Relaxed structures: W2MoO9

A uniaxial stress strained W2MoO9 along [010]. Positive strain is tensile. Indices refer to the conventional cell of the ordered crystal (Cmmm). On the hexagonal axes of the simpler crystal in which Mo and W aren't told apart, [010] is of the type <10-10>. The atoms and the rest of the lattice relaxed, so that the only stress is the imposed one.

W2MoO9 (Cmmm), -1.5% uniaxial strain along [010], relaxed in PBE (VASP):
{"group": "Cmmm", "cell": {"a": 7.485, "b": 12.698, "c": 3.832}, "sites": [["Mo", "2b", 0, 0.5, 0], ["O", "2c", 0, 0.5, 0.5], ["O", "4f", 0.25, 0.25, 0.5], ["O", "4i", 0, 0.214, 0], ["O", "8p", 0.1784, 0.3939, 0], ["W", "4e", 0.25, 0.25, 0]]}

W2MoO9 (Cmmm), -0.75% uniaxial strain along [010], relaxed in PBE (VASP):
{"group": "Cmmm", "cell": {"a": 7.472, "b": 12.794, "c": 3.831}, "sites": [["Mo", "2b", 0, 0.5, 0], ["O", "2c", 0, 0.5, 0.5], ["O", "4f", 0.25, 0.25, 0.5], ["O", "4i", 0, 0.2141, 0], ["O", "8p", 0.1778, 0.3933, 0], ["W", "4e", 0.25, 0.25, 0]]}

W2MoO9 (Cmmm), +0.75% uniaxial strain along [010], relaxed in PBE (VASP):
{"group": "Cmmm", "cell": {"a": 7.448, "b": 12.988, "c": 3.828}, "sites": [["Mo", "2b", 0, 0.5, 0], ["O", "2c", 0, 0.5, 0.5], ["O", "4f", 0.25, 0.25, 0.5], ["O", "4i", 0, 0.2143, 0], ["O", "8p", 0.1766, 0.3923, 0], ["W", "4e", 0.25, 0.25, 0]]}

W2MoO9 (Cmmm), +1.5% uniaxial strain along [010], relaxed in PBE (VASP):
{"group": "Cmmm", "cell": {"a": 7.436, "b": 13.085, "c": 3.827}, "sites": [["Mo", "2b", 0, 0.5, 0], ["O", "2c", 0, 0.5, 0.5], ["O", "4f", 0.25, 0.25, 0.5], ["O", "4i", 0, 0.2145, 0], ["O", "8p", 0.176, 0.3918, 0], ["W", "4e", 0.25, 0.25, 0]]}

W2MoO9 (Cmmm), +1.5% uniaxial strain along [010], other dimensions held, relaxed in PBE (VASP):
{"group": "Cmmm", "cell": {"a": 7.46, "b": 13.085, "c": 3.829}, "sites": [["Mo", "2b", 0, 0.5, 0], ["O", "2c", 0, 0.5, 0.5], ["O", "4f", 0.25, 0.25, 0.5], ["O", "4i", 0, 0.2149, 0], ["O", "8p", 0.1757, 0.3918, 0], ["W", "4e", 0.25, 0.25, 0]]}
